Relaxed structures: YSc2N3

Hydrostatic pressure was applied to YSc2N3. The atoms and the lattice relaxed at each pressure.

YSc2N3 (Immm), relaxed in PBE (VASP):
{"group": "Immm", "cell": {"a": 3.283, "b": 4.676, "c": 9.874}, "sites": [["N", "2d", 0, 0.5, 0], ["N", "4j", 0, 0.5, 0.3244], ["Sc", "4i", 0, 0, 0.3316], ["Y", "2a", 0, 0, 0]]}

YSc2N3 (Immm), at 2 GPa, relaxed in PBE (VASP):
{"group": "Immm", "cell": {"a": 3.272, "b": 4.659, "c": 9.839}, "sites": [["N", "2d", 0, 0.5, 0], ["N", "4j", 0, 0.5, 0.3243], ["Sc", "4i", 0, 0, 0.3317], ["Y", "2a", 0, 0, 0]]}

YSc2N3 (Immm), at 2 GPa, relaxed in r2SCAN (VASP):
{"group": "Immm", "cell": {"a": 3.266, "b": 4.652, "c": 9.825}, "sites": [["N", "2d", 0, 0.5, 0], ["N", "4j", 0, 0.5, 0.3242], ["Sc", "4i", 0, 0, 0.3317], ["Y", "2a", 0, 0, 0]]}

YSc2N3 (Immm), at 2 GPa, relaxed in rev-vdW-DF2 (CP2K):
{"group": "Immm", "cell": {"a": 3.259, "b": 4.642, "c": 9.801}, "sites": [["N", "2d", 0, 0.5, 0], ["N", "4j", 0, 0.5, 0.3239], ["Sc", "4i", 0, 0, 0.3317], ["Y", "2a", 0, 0, 0]]}

YSc2N3 (Immm), at 4 GPa, relaxed in PBE (VASP):
{"group": "Immm", "cell": {"a": 3.261, "b": 4.643, "c": 9.806}, "sites": [["N", "2d", 0, 0.5, 0], ["N", "4j", 0, 0.5, 0.3243], ["Sc", "4i", 0, 0, 0.3318], ["Y", "2a", 0, 0, 0]]}

YSc2N3 (Immm), at 4 GPa, relaxed in r2SCAN (VASP):
{"group": "Immm", "cell": {"a": 3.255, "b": 4.636, "c": 9.794}, "sites": [["N", "2d", 0, 0.5, 0], ["N", "4j", 0, 0.5, 0.3242], ["Sc", "4i", 0, 0, 0.3317], ["Y", "2a", 0, 0, 0]]}

YSc2N3 (Immm), at 4 GPa, relaxed in rev-vdW-DF2 (CP2K):
{"group": "Immm", "cell": {"a": 3.248, "b": 4.626, "c": 9.769}, "sites": [["N", "2d", 0, 0.5, 0], ["N", "4j", 0, 0.5, 0.3239], ["Sc", "4i", 0, 0, 0.3318], ["Y", "2a", 0, 0, 0]]}

YSc2N3 (Immm), at 6 GPa, relaxed in PBE (VASP):
{"group": "Immm", "cell": {"a": 3.25, "b": 4.627, "c": 9.773}, "sites": [["N", "2d", 0, 0.5, 0], ["N", "4j", 0, 0.5, 0.3243], ["Sc", "4i", 0, 0, 0.3319], ["Y", "2a", 0, 0, 0]]}

YSc2N3 (Immm), at 6 GPa, relaxed in r2SCAN (VASP):
{"group": "Immm", "cell": {"a": 3.245, "b": 4.622, "c": 9.764}, "sites": [["N", "2d", 0, 0.5, 0], ["N", "4j", 0, 0.5, 0.3241], ["Sc", "4i", 0, 0, 0.3318], ["Y", "2a", 0, 0, 0]]}

YSc2N3 (Immm), at 6 GPa, relaxed in rev-vdW-DF2 (CP2K):
{"group": "Immm", "cell": {"a": 3.238, "b": 4.611, "c": 9.738}, "sites": [["N", "2d", 0, 0.5, 0], ["N", "4j", 0, 0.5, 0.3238], ["Sc", "4i", 0, 0, 0.3319], ["Y", "2a", 0, 0, 0]]}

YSc2N3 (Immm), at 8 GPa, relaxed in PBE (VASP):
{"group": "Immm", "cell": {"a": 3.239, "b": 4.612, "c": 9.742}, "sites": [["N", "2d", 0, 0.5, 0], ["N", "4j", 0, 0.5, 0.3242], ["Sc", "4i", 0, 0, 0.3319], ["Y", "2a", 0, 0, 0]]}

YSc2N3 (Immm), at 8 GPa, relaxed in r2SCAN (VASP):
{"group": "Immm", "cell": {"a": 3.235, "b": 4.608, "c": 9.735}, "sites": [["N", "2d", 0, 0.5, 0], ["N", "4j", 0, 0.5, 0.3241], ["Sc", "4i", 0, 0, 0.3319], ["Y", "2a", 0, 0, 0]]}

YSc2N3 (Immm), at 8 GPa, relaxed in rev-vdW-DF2 (CP2K):
{"group": "Immm", "cell": {"a": 3.228, "b": 4.597, "c": 9.708}, "sites": [["N", "2d", 0, 0.5, 0], ["N", "4j", 0, 0.5, 0.3238], ["Sc", "4i", 0, 0, 0.3319], ["Y", "2a", 0, 0, 0]]}
